Crystal record: YCuP2Te6 (P-31c)

This crystal was modelled from ScAgP2Se6 (P-31c) by replacing Ag by Cu, then replacing Sc by Y, then replacing Se by Te.

Structure relaxed by r2SCAN+D3(BJ) in the program VASP. Also run on that structure: the hybrid HSE06+D3(BJ) (VASP). Relaxed separately: rev-vdW-DF2 (VASP).

Computing times, on virtual CPUs of a shared Intel Xeon server
Method | k-points | One run
r2SCAN+D3(BJ) (VASP) | 6×6×3 | not given
r2SCAN+D3(BJ) (GPAW) | 6×6×3 | 49 min on 8 CPUs
rev-vdW-DF2 (VASP) | 6×6×3 | not given
HSE06+D3(BJ) (VASP) | 3×3×2 | not given
One run is the wall time to compute the 20-atom cell from scratch, at fixed geometry with those k-points, plus any analysis of its bands, orbitals and charges, which differs between methods.

A machine-learned potential finds that this structure, once disturbed, distorts and gains at least 12 meV per atom. Spin-orbit coupling is left out of the properties listed below, though the crystal holds Te. The formation energy's elemental references include orthorhombic P.

data_YCuP2Te6
_symmetry_space_group_name_H-M 'P-31c'
_symmetry_Int_Tables_number 163
_cell_length_a 7.008
_cell_length_b 7.008
_cell_length_c 14.249
_cell_angle_alpha 90
_cell_angle_beta 90
_cell_angle_gamma 120
loop_
_atom_site_label
_atom_site_fract_x
_atom_site_fract_y
_atom_site_fract_z
P1 0.6667 0.3333 0.1704
Y1 0 0 0.25
Te1 0.0133 0.358 0.1216
Cu1 0.3333 0.6667 0.25

Y has 6 Te at 3.07 Å; Cu has 6 Te at 2.86 Å.

Band gap (eV): r2SCAN+D3(BJ) gives 0.36, HSE06+D3(BJ) gives 0.83, rev-vdW-DF2 gives 0.12
Formation energy (eV/atom): r2SCAN+D3(BJ) gives −0.308, rev-vdW-DF2 gives −0.220
Volume per atom (Å³): r2SCAN+D3(BJ) gives 30.30, rev-vdW-DF2 gives 30.02
Harmonic-mean electron mass (m_e): r2SCAN+D3(BJ) gives 0.758
Harmonic-mean hole mass (m_e): r2SCAN+D3(BJ) gives 0.83

In r2SCAN+D3(BJ) the gap is indirect; the valence edge is mainly Te p and Cu d.